Relaxed structures: Ag3AsS3

In Ag3AsS3, one As atom in 4 was replaced by Si, Sb or Pb. All runs used one cell of 28 atoms, in which the atoms and the lattice relaxed.

Sb substituting for As in Ag3AsS3 (R3c), 1 in 4, relaxed in PBEsol (VASP):
{"group": "R3", "cell": {"a": 10.683, "c": 17.603}, "sites": [["Ag", "9b", 0.0617, 0.6748, 0.8304], ["Ag", "9b", 0.0698, 0.3627, 0.0935], ["Ag", "9b", 0.0735, 0.7024, 0.3331], ["Ag", "9b", 0.0841, 0.3657, 0.5974], ["As", "3a", 0, 0, 0.0722], ["As", "3a", 0, 0, 0.3196], ["As", "3a", 0, 0, 0.5723], ["S", "9b", 0.0898, 0.2165, 0.2562], ["S", "9b", 0.0981, 0.8826, 0.0068], ["S", "9b", 0.1012, 0.886, 0.5068], ["S", "9b", 0.1043, 0.5477, 0.4231], ["Sb", "3a", 0, 0, 0.8307]]}

Pb substituting for As in Ag3AsS3 (R3c), 1 in 4, relaxed in PBEsol (VASP):
{"group": "R3", "cell": {"a": 10.606, "c": 17.78}, "sites": [["Ag", "9b", 0.068, 0.6725, 0.8259], ["Ag", "9b", 0.0749, 0.3657, 0.0919], ["Ag", "9b", 0.0855, 0.35, 0.6081], ["Ag", "9b", 0.0882, 0.7133, 0.3351], ["As", "3a", 0, 0, 0.0698], ["As", "3a", 0, 0, 0.3179], ["As", "3a", 0, 0, 0.5698], ["Pb", "3a", 0, 0, 0.8417], ["S", "9b", 0.0882, 0.2182, 0.2546], ["S", "9b", 0.0945, 0.5399, 0.4205], ["S", "9b", 0.0969, 0.8806, 0.0039], ["S", "9b", 0.1012, 0.8831, 0.5057]]}
